Relaxed structures: Ta3NbC4

One point defect at a time was put into Ta3NbC4: C vacancy (next to 3 Nb and 3 Ta); Ta vacancy (site 1 of 2). The perfect cell has 32 atoms. Its lattice was held, and the atoms relaxed.

Ta3NbC4 (R-3m), relaxed in PBE (VASP):
{"group": "R-3m", "cell": {"a": 3.167, "c": 31.055}, "sites": [["C", "6c", 0, 0, 0.1249], ["C", "6c", 0, 0, 0.3755], ["Nb", "3a", 0, 0, 0], ["Ta", "3b", 0, 0, 0.5], ["Ta", "6c", 0, 0, 0.2501]]}

A neutral C vacancy (next to 3 Nb and 3 Ta) in Ta3NbC4 (R-3m), 32-atom cell, relaxed in PBE (VASP):
{"group": "R3m", "cell": {"a": 6.334, "c": 31.055}, "sites": [["C", "3a", 0, 0, 0.1254], ["C", "3a", 0, 0, 0.3751], ["C", "3a", 0, 0, 0.624], ["C", "9b", 0.0002, 0.5001, 0.375], ["C", "9b", 0.0005, 0.5003, 0.6246], ["C", "9b", 0.1668, 0.3336, 0.2088], ["C", "9b", 0.1672, 0.3343, 0.4583], ["Nb", "3a", 0, 0, 0.5007], ["Nb", "9b", 0.1713, 0.3427, 0.8321], ["Ta", "3a", 0, 0, 0.249], ["Ta", "3a", 0, 0, 0.7506], ["Ta", "3a", 0, 0, 0.9999], ["Ta", "9b", 0.0025, 0.5012, 0.9992], ["Ta", "9b", 0.0073, 0.5037, 0.2511], ["Ta", "9b", 0.1678, 0.3356, 0.0842]]}

A neutral Ta vacancy (site 1 of 2) in Ta3NbC4 (R-3m), 32-atom cell, relaxed in PBE (VASP):
{"group": "R3m", "cell": {"a": 6.334, "c": 31.055}, "sites": [["C", "3a", 0, 0, 0.1245], ["C", "3a", 0, 0, 0.3759], ["C", "3a", 0, 0, 0.625], ["C", "3a", 0, 0, 0.8747], ["C", "9b", 0.0023, 0.5012, 0.8748], ["C", "9b", 0.0072, 0.5036, 0.1258], ["C", "9b", 0.1675, 0.335, 0.9581], ["C", "9b", 0.1699, 0.3397, 0.7082], ["Nb", "3a", 0, 0, 0.9972], ["Nb", "9b", 0.1702, 0.3405, 0.3352], ["Ta", "3a", 0, 0, 0.2506], ["Ta", "3a", 0, 0, 0.5021], ["Ta", "9b", 0.0006, 0.5003, 0.2502], ["Ta", "9b", 0.0012, 0.5006, 0.7496], ["Ta", "9b", 0.0063, 0.5031, 0.4981]]}
